Relaxed structures: Si2CGe

Films of Si2CGe with (11-20) faces were cut to different thicknesses. Each has the bulk's composition, and bare surfaces. Indices refer to the conventional cell of the ordered crystal (P3m1). The in-plane lattice was held at the bulk's, and all atoms relaxed.

Si2CGe (P3m1), relaxed in PBEsol (GPAW):
{"group": "P3m1", "cell": {"a": 3.435, "c": 11.839}, "sites": [["C", "1a", 0, 0, 0.2736], ["C", "1c", "2/3", "1/3", 0.4794], ["Ge", "1b", "1/3", "2/3", 0.7346], ["Ge", "1c", "2/3", "1/3", 0.0274], ["Si", "1a", 0, 0, 0.4348], ["Si", "1b", "1/3", "2/3", 0.9324], ["Si", "1c", "2/3", "1/3", 0.2305], ["Si", "1c", "2/3", "1/3", 0.6392]]}

The (11-20) surface of Si2CGe (P3m1), 5.2 Å film, relaxed in PBEsol (GPAW):
24
Lattice="11.8392 0 0 0 5.9499 0 0 0 16.441" pbc="T T F"
Ge 11.587 0.651 5.867
Ge 3.117 3.246 5.889
Si 4.182 1.278 6.776
C 5.986 0.981 6.88
Si 0.976 2.51 6.88
Si 6.695 5.235 6.901
C 8.483 5.159 6.898
Si 9.44 0.802 7.003
Si 0.682 0.318 8.22
Si 6.755 2.084 8.22
C 8.645 2.119 8.22
Si 4.162 3.527 8.22
C 6.027 3.938 8.22
Si 9.142 3.979 8.22
Ge 11.538 4.071 8.22
Ge 2.995 5.689 8.22
Si 9.44 0.802 9.437
Si 6.695 5.235 9.54
C 8.483 5.159 9.543
C 5.986 0.981 9.561
Si 0.976 2.51 9.561
Si 4.182 1.278 9.665
Ge 11.587 0.651 10.574
Ge 3.117 3.246 10.552
